ZnCdRh4O8 (F-43m)

ZnCdRh4O8 was modelled from MgRh2O4 (Fd-3m) by replacing 50% of the Mg by Zn in an ordered pattern, then replacing Mg by Cd.

PBE: plane-wave DFT (VASP), gave the structure
HSE06@PBE: hybrid DFT (GPAW), at the PBE geometry
MACE-MPA-0: machine-learned potential, relaxed for itself
PBEsol: plane-wave DFT (Quantum ESPRESSO), at the PBE geometry

Computing times, on virtual CPUs of a shared server
Method | k-points | One run
PBE (VASP) | 7×7×7 | not given
PBEsol (Quantum ESPRESSO) | 7×7×7 | 6.6 min on 2 CPUs
HSE06@PBE (GPAW) | 4×4×4 | not given
MACE-MPA-0 | n/a | under 1 s on 1 CPU
One run is the wall time to compute the 14-atom cell from scratch, at fixed geometry with those k-points, plus any analysis of its bands, orbitals and charges, which differs between methods.

{"space_group": "F-43m (No. 216)", "abc_angstrom": [8.764, 8.764, 8.764], "angles": [90, 90, 90], "sites": [["O", "16e", 0.1129, 0.1129, 0.1129], ["O", "16e", 0.1431, 0.1431, 0.6431], ["Zn", "4c", 0.25, 0.25, 0.25], ["Cd", "4b", 0, 0, 0.5], ["Rh", "16e", 0.1251, 0.1251, 0.8749]]}

Zn has 4 O at 2.08 Å; Cd has 4 O at 2.17 Å; Rh has 6 O at 2.04 to 2.09 Å.

Property | Method and value
Band gap (eV) | PBE gives 0.75, HSE06@PBE gives 2.33, PBEsol gives 0.64
Formation energy (eV/atom) | PBE gives −0.889, MACE-MPA-0 gives −1.001
Volume per atom (Å³) | PBE gives 12.02, MACE-MPA-0 gives 12.11
Bulk modulus (GPa) | MACE-MPA-0 gives 162

In PBE the gap is direct; the valence edge is mainly Rh d and O p.

At 0 K, MACE-MPA-0 finds no imaginary vibration at the zone centre.